Relaxed structures from a DFT study of interstitial H in Sc2O3 (Ia-3)

They can include metastable forms and reference structures, such as a clean host or a free molecule. Learned potentials proposed many of the starting structures, and made any amorphous part.

A periodic cell (HO48Sc32, charge +1), relaxed in r2SCAN:
81
Lattice="0 0 -9.8336 0 9.8336 0 9.8336 0 0" pbc="T T T"
Sc 7.359 2.094 -9.81
Sc 2.48 2.812 -9.82
Sc 0.014 4.94 -9.802
Sc 4.926 4.915 -9.829
Sc 7.377 7.022 -9.824
Sc 2.472 7.709 -9.818
Sc 0.001 9.812 -9.813
Sc 4.927 9.826 -9.827
O 3.529 1.284 -8.897
O 6.313 3.622 -8.886
O 1.405 6.203 -8.875
O 8.448 8.54 -8.888
O 8.899 1.383 -8.537
O 0.949 3.522 -8.536
O 5.863 6.301 -8.54
O 3.988 8.432 -8.545
O 6.208 0.927 -8.437
O 3.636 3.975 -8.435
O 8.555 5.859 -8.427
O 1.294 8.885 -8.433
Sc 4.93 2.459 -7.73
Sc 0.009 7.365 -7.72
Sc 2.123 4.915 -7.362
Sc 7.036 4.912 -7.368
Sc 2.818 9.822 -7.381
Sc 7.719 9.825 -7.374
Sc 0.008 2.452 -7.032
Sc 4.924 7.367 -7.022
O 1.308 0.934 -6.306
O 8.552 3.967 -6.295
O 3.635 5.854 -6.293
O 6.209 8.888 -6.296
O 4.007 1.383 -6.214
O 5.859 3.519 -6.201
O 0.95 6.314 -6.191
O 8.887 8.415 -6.206
O 6.318 6.198 -5.852
O 3.529 8.542 -5.855
O 8.46 1.27 -5.842
O 1.396 3.625 -5.842
Sc 2.54 2.13 -4.981
Sc 9.832 9.75 -4.981
Sc 7.362 2.791 -4.926
Sc 0.007 4.94 -4.924
Sc 4.935 4.922 -4.908
Sc 2.478 7.032 -4.905
Sc 7.364 7.707 -4.902
Sc 4.92 9.814 -4.908
O 6.297 1.279 -3.974
H 0.175 2.266 -4.022
O 3.546 3.632 -3.981
O 8.443 6.181 -3.961
O 1.407 8.589 -3.959
O 0.821 1.547 -3.715
O 8.971 3.437 -3.631
O 3.988 6.306 -3.619
O 5.859 8.437 -3.619
O 3.576 0.956 -3.537
O 6.238 3.96 -3.52
O 1.295 5.871 -3.518
O 8.556 8.889 -3.531
Sc 4.922 2.457 -2.8
Sc 0.004 7.374 -2.791
Sc 2.815 4.919 -2.453
Sc 7.032 9.83 -2.455
Sc 7.73 4.913 -2.445
Sc 2.149 9.799 -2.415
Sc 4.933 7.361 -2.102
Sc 9.808 2.494 -1.929
O 8.543 0.931 -1.362
O 1.296 3.997 -1.358
O 6.222 5.843 -1.395
O 3.63 8.892 -1.397
O 5.856 1.384 -1.283
O 3.982 3.524 -1.286
O 8.901 6.309 -1.277
O 0.953 8.432 -1.273
O 1.401 1.286 -0.97
O 8.436 3.637 -0.906
O 3.536 6.203 -0.934
O 6.314 8.539 -0.936

A periodic cell (HO48Sc32, charge -1), relaxed in r2SCAN:
81
Lattice="0 0 -9.8336 0 9.8336 0 9.8336 0 0" pbc="T T T"
Sc 0.11 0.107 -9.731
Sc 2.368 2.746 -9.728
O 3.656 1.304 -8.979
O 6.304 3.633 -8.906
O 1.389 6.217 -8.915
O 8.456 8.565 -8.892
O 5.836 6.318 -8.553
O 3.973 8.46 -8.561
H 1.392 1.388 -8.453
O 8.816 1.419 -8.54
O 0.861 3.656 -8.533
O 8.527 5.874 -8.454
O 6.216 0.922 -8.449
O 3.6 3.965 -8.424
O 1.299 8.812 -8.42
Sc 4.936 2.455 -7.75
Sc 9.819 7.374 -7.732
Sc 2.748 0.108 -7.473
Sc 2.088 4.936 -7.384
Sc 7.027 4.918 -7.381
Sc 7.721 9.829 -7.38
Sc 0.109 2.369 -7.091
Sc 4.888 7.396 -7.032
O 8.554 3.977 -6.333
O 3.622 5.861 -6.313
O 6.197 8.893 -6.322
O 1.307 0.861 -6.186
O 3.964 1.413 -6.24
O 5.861 3.526 -6.218
O 0.932 6.304 -6.207
O 8.882 8.424 -6.198
O 8.461 1.28 -5.868
O 1.415 3.602 -5.874
O 6.301 6.207 -5.86
O 3.508 8.552 -5.862
Sc 7.397 2.807 -4.953
Sc 2.455 2.089 -4.904
Sc 4.911 4.91 -4.928
Sc 9.832 4.894 -4.941
Sc 2.458 7.026 -4.922
Sc 7.367 7.718 -4.921
Sc 4.899 9.831 -4.946
Sc 9.82 9.823 -4.895
O 6.319 1.288 -4.003
O 3.526 3.621 -3.979
O 8.442 6.196 -3.995
O 1.386 8.526 -3.966
O 0.924 1.39 -3.623
O 8.895 3.517 -3.644
O 3.979 6.299 -3.632
O 5.846 8.442 -3.642
O 3.632 0.932 -3.537
O 6.207 3.977 -3.539
O 1.287 5.835 -3.521
O 8.537 8.873 -3.51
Sc 4.917 2.457 -2.813
Sc 0.005 7.373 -2.801
Sc 7.039 0.006 -2.467
Sc 7.718 4.917 -2.474
Sc 2.108 9.819 -2.467
Sc 2.807 4.885 -2.444
Sc 9.829 2.458 -2.118
Sc 4.919 7.365 -2.122
O 8.566 0.948 -1.383
O 1.28 3.97 -1.376
O 6.198 5.844 -1.398
O 3.641 8.88 -1.415
O 5.874 1.387 -1.313
O 3.977 3.506 -1.286
O 8.872 6.328 -1.304
O 0.947 8.457 -1.273
O 1.421 1.298 -1.025
O 8.425 3.64 -0.96
O 6.331 8.536 -0.967
O 3.518 6.196 -0.948
Sc 7.373 2.106 -0.019
Sc 4.892 4.898 -0.007
Sc 9.823 4.945 -0.02
Sc 7.373 7.038 -0.001
Sc 2.46 7.719 -0.011
Sc 4.946 9.818 -0.016

A periodic cell (HO48Sc32, atomic moments summing to 0.7 μB), relaxed in r2SCAN:
81
Lattice="0 0 -9.8336 0 9.8336 0 9.8336 0 0" pbc="T T T"
Sc 0.019 0.018 -9.821
Sc 2.445 2.812 -9.825
O 3.567 1.292 -8.928
O 6.308 3.629 -8.903
O 1.393 6.208 -8.905
O 8.445 8.55 -8.901
O 5.851 6.311 -8.551
O 3.981 8.442 -8.553
H 1.349 1.348 -8.491
O 8.867 1.403 -8.544
O 0.912 3.567 -8.546
O 6.209 0.933 -8.447
O 3.62 3.976 -8.444
O 8.538 5.859 -8.449
O 1.295 8.865 -8.436
Sc 4.924 2.46 -7.737
Sc 9.827 7.37 -7.732
Sc 2.812 0.011 -7.396
Sc 2.103 4.924 -7.378
Sc 7.022 4.918 -7.381
Sc 7.724 9.828 -7.378
Sc 0.014 2.445 -7.027
Sc 4.913 7.376 -7.029
O 1.293 0.909 -6.274
O 8.546 3.978 -6.318
O 3.626 5.856 -6.315
O 6.204 8.893 -6.317
O 3.975 1.394 -6.221
O 5.856 3.524 -6.214
O 0.936 6.307 -6.21
O 8.891 8.434 -6.208
O 8.443 1.287 -5.86
O 1.396 3.619 -5.864
O 6.309 6.205 -5.859
O 3.522 8.545 -5.863
Sc 4.916 -0.001 -4.926
Sc 2.46 2.101 -4.917
Sc 7.377 2.81 -4.927
Sc 0 4.913 -4.924
Sc 4.915 4.915 -4.924
Sc 2.458 7.022 -4.922
Sc 7.373 7.724 -4.921
Sc 9.825 9.827 -4.91
O 6.312 1.289 -3.988
O 3.523 3.625 -3.985
O 8.441 6.204 -3.987
O 1.392 8.538 -3.98
O 0.934 1.392 -3.631
O 8.895 3.521 -3.636
O 3.98 6.308 -3.634
O 5.853 8.441 -3.635
O 3.63 0.936 -3.533
O 6.205 3.978 -3.531
O 1.289 5.85 -3.528
O 8.542 8.889 -3.522
Sc 4.917 2.458 -2.818
Sc 0.001 7.373 -2.813
Sc 7.027 0.002 -2.466
Sc 2.811 4.911 -2.464
Sc 7.724 4.916 -2.468
Sc 2.108 9.828 -2.47
Sc 9.83 2.461 -2.116
Sc 4.918 7.372 -2.115
O 8.55 0.941 -1.394
O 1.288 3.979 -1.396
O 6.204 5.851 -1.399
O 3.632 8.891 -1.405
O 5.858 1.392 -1.301
O 3.978 3.521 -1.293
O 8.889 6.315 -1.298
O 0.94 8.445 -1.289
O 1.405 1.294 -0.972
O 6.317 8.541 -0.951
O 8.434 3.631 -0.95
O 3.522 6.202 -0.946
Sc 7.37 2.107 -0.012
Sc 4.913 4.915 -0.007
Sc 9.827 4.929 -0.015
Sc 7.373 7.026 -0.006
Sc 2.462 7.723 -0.01
Sc 4.93 9.824 -0.012

A periodic cell (HO96Sc64, charge +1), relaxed in r2SCAN:
161
Lattice="-9.8336 -9.8336 0 -9.8336 0 -9.8336 0 -9.8336 -9.8336" pbc="T T T"
O -11.232 -11.117 -18.732
O -13.815 -13.354 -18.382
O -16.038 -15.685 -18.277
Sc -12.644 -14.746 -17.205
Sc -11.957 -9.83 -17.227
Sc -14.756 -12.289 -16.861
Sc -9.834 -7.376 -16.88
O -8.53 -8.895 -16.151
O -15.662 -18.276 -16.056
O -16.042 -13.81 -16.146
O -10.787 -11.242 -16.053
O -13.465 -10.768 -16.147
O -13.816 -16.138 -16.041
O -18.277 -16.045 -15.69
O -13.361 -13.458 -15.691
O -11.209 -8.554 -15.687
Sc -14.747 -14.739 -14.75
Sc -9.845 -9.917 -14.836
Sc -7.291 -7.7 -14.832
Sc -12.297 -16.854 -14.749
Sc -9.84 -14.738 -14.746
Sc -17.206 -12.64 -14.749
Sc -12.315 -11.944 -14.746
H -9.645 -7.587 -13.88
O -13.379 -18.379 -13.812
O -16.14 -16.033 -13.822
O -11.233 -13.45 -13.808
O -8.433 -11.07 -13.803
O -13.357 -8.545 -13.819
O -9.006 -8.292 -13.552
O -10.773 -16.136 -13.464
O -15.692 -13.353 -13.46
O -13.812 -11.225 -13.461
O -10.709 -6.386 -13.465
O -13.466 -15.69 -13.353
O -18.383 -13.822 -13.359
O -8.545 -13.783 -13.352
O -11.113 -10.754 -13.376
O -6.265 -8.877 -13.38
Sc -14.755 -17.202 -12.643
Sc -9.842 -12.285 -12.637
Sc -16.858 -14.741 -12.291
Sc -11.944 -14.746 -12.293
Sc -7.696 -9.86 -12.254
Sc -12.641 -9.829 -12.297
Sc -2.815 -9.834 -12.293
Sc -11.945 -4.91 -12.285
Sc -9.835 -17.204 -11.944
Sc -14.751 -12.289 -11.94
Sc -4.911 -12.299 -11.945
Sc -9.869 -7.332 -11.769
O -11.13 -18.724 -11.234
O -8.543 -15.684 -11.233
O -13.463 -13.809 -11.227
O -16.039 -10.77 -11.229
O -6.213 -10.764 -11.239
O -11.126 -8.896 -11.2
O -8.547 -5.834 -11.192
O -10.772 -13.347 -11.122
O -18.732 -11.227 -11.122
O -8.89 -11.224 -11.116
O -13.809 -8.439 -11.124
O -3.99 -8.442 -11.127
O -5.862 -6.307 -11.125
O -10.773 -3.522 -11.117
O -11.229 -16.033 -10.774
O -16.147 -13.459 -10.773
O -6.303 -13.453 -10.771
O -13.35 -11.118 -10.777
O -3.534 -11.124 -10.772
O -8.439 -8.537 -10.805
O -11.239 -6.191 -10.744
Sc -7.373 -16.859 -9.843
Sc -14.749 -14.744 -9.835
Sc -9.836 -14.75 -9.838
Sc -12.297 -12.642 -9.833
Sc -17.206 -11.937 -9.839
Sc -7.377 -11.948 -9.82
Sc -9.839 -9.851 -9.812
Sc -14.751 -9.837 -9.842
Sc -4.916 -9.828 -9.828
Sc -12.315 -7.739 -9.81
Sc -2.465 -7.718 -9.844
Sc -7.362 -7.009 -9.817
Sc -9.828 -4.884 -9.803
Sc -12.296 -2.805 -9.831
O -8.44 -13.461 -8.894
O -11.228 -11.121 -8.891
O -16.138 -8.543 -8.902
O -6.321 -8.544 -8.899
O -13.356 -6.203 -8.895
O -3.53 -6.205 -8.898
O -8.437 -3.622 -8.886
O -8.892 -16.143 -8.552
O -5.859 -11.224 -8.55
O -0.95 -8.437 -8.551
O -13.815 -13.356 -8.545
O -15.687 -11.227 -8.548
O -10.768 -8.44 -8.54
O -8.899 -6.308 -8.538
O -11.123 -13.812 -8.441
O -8.548 -10.775 -8.434
O -13.461 -8.899 -8.438
O -3.638 -8.894 -8.446
O -6.208 -5.85 -8.437
O -11.123 -3.967 -8.433
O -8.548 -0.934 -8.444
Sc -9.841 -12.295 -7.721
Sc -14.742 -7.366 -7.741
Sc -4.923 -7.372 -7.727
Sc -9.829 -2.458 -7.736
Sc -7.725 -14.747 -7.384
Sc -16.852 -9.84 -7.396
Sc -11.942 -9.834 -7.363
Sc -7.031 -9.829 -7.369
Sc -7.725 -4.913 -7.361
Sc -2.81 -4.917 -7.381
Sc -9.837 -7.37 -7.017
Sc -4.917 -2.461 -7.026
O -13.464 -10.773 -6.301
O -8.55 -8.891 -6.307
O -1.289 -5.863 -6.309
O -11.125 -5.847 -6.306
O -6.206 -3.974 -6.3
O -8.897 -13.361 -6.205
O -10.776 -11.23 -6.2
O -5.858 -8.438 -6.207
O -3.98 -6.314 -6.208
O -8.894 -3.507 -6.2
O -6.314 -11.12 -5.857
O -3.522 -3.63 -5.858
O -6.314 -1.283 -5.859
O -11.231 -8.543 -5.848
O -8.444 -6.196 -5.846
Sc -9.831 -14.731 -4.936
Sc -12.293 -11.949 -4.915
Sc -9.835 -9.836 -4.912
Sc -4.923 -9.832 -4.918
Sc -7.377 -7.722 -4.914
Sc -2.477 -7.032 -4.935
Sc -4.912 -4.914 -4.916
Sc -7.369 -2.8 -4.915
Sc -4.915 -0.013 -4.916
O -8.443 -11.125 -3.976
O -6.303 -6.2 -3.977
O -1.397 -3.654 -3.973
O -8.899 -8.44 -3.63
O -5.852 -3.52 -3.629
O -3.986 -1.394 -3.629
O -11.128 -10.784 -3.519
O -6.206 -8.889 -3.523
O -3.601 -5.862 -3.53
Sc -9.831 -12.293 -2.806
Sc -4.915 -7.374 -2.81
Sc -7.726 -9.831 -2.461
Sc -7.023 -4.91 -2.46
O -3.622 -3.982 -1.403
O -5.851 -6.304 -1.292
O -8.443 -8.543 -0.941
Sc -9.837 -9.828 -0.007
Sc -4.917 -4.916 -0.001

A periodic cell (HO96Sc64, charge -1), relaxed in r2SCAN:
161
Lattice="-9.8336 -9.8336 0 -9.8336 0 -9.8336 0 -9.8336 -9.8336" pbc="T T T"
Sc -19.562 -19.563 -19.562
O -11.21 -11.105 -18.717
O -13.817 -13.355 -18.378
H -18.28 -18.279 -18.278
O -16.061 -15.702 -18.25
Sc -12.648 -14.746 -17.211
Sc -11.956 -9.833 -17.207
Sc -14.753 -12.292 -16.856
Sc -9.73 -7.461 -16.92
O -15.702 -18.251 -16.061
O -16.039 -13.804 -16.139
O -13.469 -10.775 -16.143
O -13.805 -16.14 -16.039
O -10.786 -11.238 -16.024
O -8.527 -8.969 -16.006
O -18.25 -16.061 -15.702
O -13.359 -13.461 -15.686
O -11.209 -8.554 -15.693
Sc -12.292 -16.856 -14.752
Sc -14.752 -14.753 -14.752
Sc -9.835 -4.939 -14.769
Sc -17.211 -12.648 -14.746
Sc -12.298 -11.945 -14.744
Sc -9.852 -9.839 -14.717
Sc -7.38 -7.741 -14.728
O -13.355 -18.378 -13.816
O -16.14 -16.039 -13.805
O -11.225 -13.464 -13.82
O -8.441 -11.13 -13.788
O -13.351 -8.542 -13.82
O -10.774 -16.143 -13.469
O -15.687 -13.359 -13.461
O -13.821 -11.226 -13.464
O -10.766 -6.311 -13.46
O -13.461 -15.687 -13.359
O -18.378 -13.817 -13.355
O -8.542 -13.821 -13.351
O -6.202 -8.898 -13.355
O -8.9 -8.443 -13.421
O -11.13 -10.791 -13.335
Sc -14.746 -17.211 -12.648
Sc -9.83 -12.299 -12.64
Sc -16.855 -14.753 -12.292
Sc -11.945 -14.744 -12.298
Sc -12.64 -9.83 -12.299
Sc -7.726 -9.835 -12.283
Sc -2.794 -9.829 -12.284
Sc -11.942 -4.912 -12.295
Sc -9.833 -17.208 -11.955
Sc -14.744 -12.298 -11.944
Sc -4.912 -12.295 -11.942
Sc -9.831 -7.372 -11.93
O -11.105 -18.716 -11.209
O -8.553 -15.694 -11.208
O -13.464 -13.821 -11.225
O -16.024 -10.785 -11.238
O -6.201 -10.771 -11.227
O -11.115 -8.894 -11.225
O -8.541 -5.854 -11.223
O -10.791 -13.335 -11.13
O -18.717 -11.21 -11.105
O -8.895 -11.225 -11.115
O -13.788 -8.441 -11.13
O -3.983 -8.444 -11.129
O -5.849 -6.315 -11.12
O -10.769 -3.52 -11.118
O -11.238 -16.024 -10.786
O -16.143 -13.469 -10.775
O -6.311 -13.46 -10.766
O -13.335 -11.131 -10.792
O -3.52 -11.118 -10.77
O -8.435 -8.544 -10.757
O -11.227 -6.201 -10.772
Sc -9.84 -14.717 -9.852
Sc -4.939 -14.769 -9.835
Sc -12.299 -12.64 -9.829
Sc -17.208 -11.956 -9.834
Sc -7.372 -11.93 -9.831
Sc -14.717 -9.852 -9.839
Sc -9.831 -9.831 -9.831
Sc -4.918 -9.831 -9.834
Sc -12.282 -7.726 -9.834
Sc -2.471 -7.718 -9.846
Sc -7.372 -7.02 -9.831
Sc -9.834 -4.919 -9.831
Sc -4.915 -4.914 -9.828
Sc -12.284 -2.795 -9.828
Sc -7.461 -16.921 -9.73
O -16.005 -8.527 -8.968
O -8.444 -13.42 -8.9
O -11.226 -11.115 -8.895
O -6.315 -8.541 -8.894
O -13.355 -6.202 -8.898
O -3.528 -6.199 -8.893
O -8.44 -3.655 -8.899
O -15.693 -11.21 -8.554
O -8.968 -16.006 -8.527
O -13.821 -13.351 -8.542
O -5.854 -11.223 -8.542
O -10.757 -8.436 -8.543
O -1.033 -8.412 -8.535
O -8.894 -6.315 -8.541
O -11.131 -13.788 -8.441
O -8.544 -10.758 -8.436
O -13.421 -8.901 -8.443
O -3.655 -8.9 -8.439
O -6.206 -5.854 -8.436
O -11.13 -3.983 -8.444
O -8.536 -1.034 -8.412
Sc -9.835 -12.282 -7.726
Sc -14.728 -7.38 -7.741
Sc -4.915 -7.372 -7.724
Sc -9.847 -2.471 -7.717
Sc -16.921 -9.731 -7.461
Sc -7.741 -14.728 -7.38
Sc -11.93 -9.831 -7.372
Sc -7.02 -9.831 -7.372
Sc -7.725 -4.915 -7.371
Sc -2.795 -4.921 -7.366
Sc -9.83 -7.372 -7.02
Sc -4.937 -2.435 -7.026
O -13.46 -10.767 -6.311
O -8.541 -8.895 -6.315
O -1.272 -5.869 -6.323
O -11.12 -5.849 -6.315
O -6.204 -3.975 -6.309
O -8.899 -13.354 -6.202
O -10.772 -11.227 -6.201
O -5.854 -8.437 -6.206
O -3.975 -6.309 -6.204
O -8.894 -3.528 -6.199
O -11.223 -8.542 -5.854
O -8.436 -6.206 -5.854
O -3.523 -3.624 -5.856
O -6.324 -1.272 -5.87
O -6.315 -11.12 -5.849
Sc -12.295 -11.942 -4.912
Sc -14.769 -9.835 -4.939
Sc -9.831 -9.834 -4.918
Sc -4.914 -9.828 -4.915
Sc -7.372 -7.725 -4.914
Sc -2.435 -7.026 -4.937
Sc -9.828 -4.915 -4.913
Sc -4.912 -4.913 -4.912
Sc -7.366 -2.795 -4.92
O -8.444 -11.13 -3.983
O -6.309 -6.204 -3.975
O -1.387 -3.63 -3.979
O -8.9 -8.44 -3.655
O -5.856 -3.524 -3.624
O -3.98 -1.387 -3.63
O -11.118 -10.769 -3.519
O -6.199 -8.893 -3.528
O -3.624 -5.856 -3.524
Sc -9.828 -12.284 -2.794
Sc -4.92 -7.367 -2.795
Sc -7.718 -9.847 -2.471
Sc -7.026 -4.937 -2.435
O -3.63 -3.98 -1.387
O -5.869 -6.324 -1.272
O -8.412 -8.536 -1.033

A periodic cell (HO96Sc64, atomic moments summing to 0.7 μB), relaxed in r2SCAN:
161
Lattice="-9.8336 -9.8336 0 -9.8336 0 -9.8336 0 -9.8336 -9.8336" pbc="T T T"
Sc -19.655 -19.656 -19.655
O -11.223 -11.118 -18.725
O -13.814 -13.355 -18.377
H -18.31 -18.31 -18.31
O -16.044 -15.691 -18.271
Sc -12.644 -14.749 -17.209
Sc -11.948 -9.833 -17.206
Sc -14.753 -12.29 -16.856
Sc -9.83 -7.38 -16.855
O -16.041 -13.81 -16.143
O -13.463 -10.773 -16.142
O -8.54 -8.913 -16.101
O -15.69 -18.269 -16.042
O -13.81 -16.143 -16.04
O -10.778 -11.228 -16.035
O -18.27 -16.044 -15.691
O -13.359 -13.462 -15.69
O -11.223 -8.547 -15.686
Sc -12.29 -16.856 -14.752
Sc -14.751 -14.751 -14.751
Sc -17.209 -12.643 -14.749
Sc -12.296 -11.944 -14.749
Sc -9.837 -9.838 -14.739
Sc -7.374 -7.729 -14.739
O -13.354 -18.378 -13.814
O -16.142 -16.04 -13.809
O -11.225 -13.463 -13.814
O -8.443 -11.126 -13.805
O -13.354 -8.545 -13.816
O -10.773 -16.141 -13.463
O -15.688 -13.359 -13.462
O -13.814 -11.226 -13.464
O -8.896 -8.442 -13.451
O -10.77 -6.309 -13.459
O -13.461 -15.689 -13.359
O -18.377 -13.814 -13.355
O -8.544 -13.816 -13.354
O -11.122 -10.778 -13.354
O -6.203 -8.896 -13.356
Sc -14.747 -17.21 -12.643
Sc -9.831 -12.296 -12.64
Sc -16.855 -14.751 -12.29
Sc -11.944 -14.747 -12.294
Sc -12.64 -9.833 -12.296
Sc -7.726 -9.835 -12.289
Sc -2.806 -9.836 -12.292
Sc -11.939 -4.915 -12.29
Sc -9.834 -17.206 -11.947
Sc -14.748 -12.295 -11.944
Sc -4.916 -12.292 -11.94
Sc -9.832 -7.374 -11.937
O -11.118 -18.726 -11.224
O -8.547 -15.686 -11.224
O -13.463 -13.813 -11.225
O -16.034 -10.778 -11.229
O -6.204 -10.771 -11.225
O -11.12 -8.895 -11.228
O -8.542 -5.855 -11.225
O -10.777 -13.352 -11.121
O -18.726 -11.224 -11.118
O -8.895 -11.228 -11.12
O -13.803 -8.444 -11.125
O -3.976 -8.443 -11.125
O -5.852 -6.311 -11.121
O -10.77 -3.522 -11.12
O -11.228 -16.034 -10.778
O -16.142 -13.463 -10.772
O -6.31 -13.459 -10.769
O -13.353 -11.123 -10.777
O -3.523 -11.121 -10.772
O -8.438 -8.545 -10.769
O -11.225 -6.204 -10.771
Sc -7.381 -16.855 -9.831
Sc -9.838 -14.74 -9.837
Sc -12.295 -12.64 -9.831
Sc -17.207 -11.947 -9.833
Sc -7.374 -11.937 -9.831
Sc -14.74 -9.837 -9.838
Sc -9.832 -9.833 -9.833
Sc -4.917 -9.833 -9.833
Sc -12.288 -7.726 -9.835
Sc -2.463 -7.722 -9.837
Sc -7.375 -7.024 -9.832
Sc -9.833 -4.917 -9.833
Sc -4.917 -4.917 -9.831
Sc -12.291 -2.806 -9.833
O -8.442 -13.452 -8.896
O -11.227 -11.119 -8.894
O -16.102 -8.539 -8.913
O -6.31 -8.543 -8.895
O -13.357 -6.204 -8.896
O -3.526 -6.204 -8.897
O -8.441 -3.634 -8.895
O -8.914 -16.103 -8.541
O -13.816 -13.355 -8.544
O -15.687 -11.222 -8.547
O -5.855 -11.223 -8.542
O -10.767 -8.438 -8.545
O -0.967 -8.432 -8.54
O -8.896 -6.311 -8.545
O -11.125 -13.804 -8.442
O -8.544 -10.768 -8.438
O -13.452 -8.896 -8.441
O -3.634 -8.895 -8.441
O -6.206 -5.855 -8.44
O -11.125 -3.977 -8.441
O -8.54 -0.967 -8.432
Sc -9.834 -12.289 -7.726
Sc -14.74 -7.375 -7.729
Sc -4.916 -7.374 -7.726
Sc -9.836 -2.464 -7.721
Sc -7.73 -14.741 -7.376
Sc -16.855 -9.828 -7.379
Sc -11.937 -9.831 -7.373
Sc -7.023 -9.83 -7.373
Sc -7.726 -4.917 -7.374
Sc -2.808 -4.917 -7.376
Sc -9.831 -7.374 -7.023
Sc -4.92 -2.454 -7.022
O -13.459 -10.77 -6.31
O -8.544 -8.894 -6.309
O -11.121 -5.853 -6.312
O -1.287 -5.853 -6.31
O -6.206 -3.977 -6.308
O -8.896 -13.358 -6.203
O -10.771 -11.225 -6.204
O -5.853 -8.438 -6.205
O -3.977 -6.308 -6.205
O -8.896 -3.526 -6.204
O -6.312 -11.121 -5.853
O -11.224 -8.542 -5.854
O -8.439 -6.206 -5.854
O -3.523 -3.627 -5.857
O -6.31 -1.286 -5.853
Sc -12.292 -11.941 -4.917
Sc -9.833 -9.833 -4.917
Sc -4.916 -9.831 -4.917
Sc -7.373 -7.725 -4.915
Sc -2.454 -7.022 -4.919
Sc -9.831 -4.917 -4.917
Sc -4.915 -4.916 -4.916
Sc -0.002 -4.918 -4.916
Sc -7.376 -2.808 -4.917
Sc -4.916 -0.002 -4.918
O -8.442 -11.125 -3.977
O -6.307 -6.205 -3.976
O -1.393 -3.627 -3.977
O -8.895 -8.442 -3.634
O -5.855 -3.523 -3.627
O -3.978 -1.394 -3.628
O -11.12 -10.772 -3.524
O -6.203 -8.896 -3.526
O -3.626 -5.856 -3.523
Sc -9.834 -12.291 -2.806
Sc -4.915 -7.377 -2.807
Sc -7.721 -9.838 -2.464
Sc -7.022 -4.919 -2.454
O -3.627 -3.977 -1.392
O -5.852 -6.309 -1.287
O -8.432 -8.541 -0.968
Sc -4.918 -4.916 -0.002

A periodic cell (HO48Sc32, charge +1), relaxed in HSE06:
81
Lattice="0 0 -9.8336 0 9.8336 0 9.8336 0 0" pbc="T T T"
Sc 7.357 2.09 -9.81
Sc 2.482 2.817 -9.818
Sc 0.014 4.941 -9.801
Sc 4.927 4.915 -9.828
Sc 7.378 7.019 -9.824
Sc 2.471 7.712 -9.817
Sc 4.928 9.825 -9.826
Sc 9.832 9.811 -9.813
O 3.534 1.287 -8.896
O 6.309 3.619 -8.885
O 1.4 6.207 -8.875
O 8.452 8.537 -8.886
O 8.897 1.38 -8.533
O 0.95 3.525 -8.532
O 5.866 6.298 -8.537
O 3.985 8.437 -8.542
O 6.212 0.93 -8.441
O 3.633 3.974 -8.438
O 8.552 5.858 -8.43
O 1.296 8.886 -8.437
Sc 4.93 2.46 -7.733
Sc 0.009 7.364 -7.725
Sc 2.119 4.916 -7.363
Sc 7.031 4.912 -7.367
Sc 2.821 9.821 -7.382
Sc 7.722 9.825 -7.375
Sc 0.007 2.453 -7.025
Sc 4.923 7.366 -7.02
O 1.313 0.934 -6.302
O 8.548 3.966 -6.289
O 3.633 5.853 -6.29
O 6.212 8.887 -6.293
O 4.006 1.379 -6.219
O 5.861 3.522 -6.202
O 0.949 6.309 -6.194
O 8.887 8.419 -6.211
O 6.313 6.202 -5.853
O 3.533 8.538 -5.856
O 8.464 1.271 -5.842
O 1.396 3.621 -5.845
Sc 2.549 2.129 -4.989
Sc 9.827 9.745 -4.988
Sc 7.363 2.795 -4.923
Sc 0.01 4.936 -4.923
Sc 4.935 4.922 -4.907
Sc 2.478 7.026 -4.906
Sc 7.363 7.711 -4.904
Sc 4.92 9.812 -4.91
O 6.288 1.282 -3.973
H 0.19 2.248 -4.031
O 3.553 3.628 -3.981
O 8.448 6.184 -3.961
O 1.403 8.591 -3.957
O 0.822 1.547 -3.717
O 8.967 3.447 -3.623
O 3.986 6.303 -3.615
O 5.861 8.44 -3.616
O 3.569 0.954 -3.54
O 6.241 3.962 -3.522
O 1.3 5.873 -3.521
O 8.553 8.887 -3.537
Sc 4.92 2.457 -2.804
Sc 0.004 7.373 -2.795
Sc 2.819 4.919 -2.451
Sc 7.028 9.83 -2.455
Sc 7.731 4.92 -2.444
Sc 2.15 9.795 -2.407
Sc 4.932 7.361 -2.098
Sc 9.804 2.498 -1.927
O 8.539 0.936 -1.357
O 1.298 3.994 -1.35
O 6.223 5.848 -1.388
O 3.627 8.89 -1.39
O 5.855 1.38 -1.287
O 3.981 3.529 -1.289
O 8.901 6.306 -1.28
O 0.954 8.436 -1.276
O 1.394 1.29 -0.972
O 8.44 3.635 -0.907
O 3.541 6.206 -0.933
O 6.31 8.536 -0.937
